Relaxed structures: ZnSnCTe

Films of ZnSnCTe with (11-20) faces were cut to different thicknesses. Each has the bulk's composition, and bare surfaces. Indices refer to the conventional cell of the ordered crystal (R3m). The in-plane lattice was held at the bulk's, and all atoms relaxed.

ZnSnCTe (R3m), relaxed in PBEsol (VASP):
{"group": "R3m", "cell": {"a": 3.817, "c": 20.162}, "sites": [["C", "3a", 0, 0, 0.1221], ["Sn", "3a", 0, 0, 0.4813], ["Te", "3a", 0, 0, 0.6239], ["Zn", "3a", 0, 0, 0.0228]]}
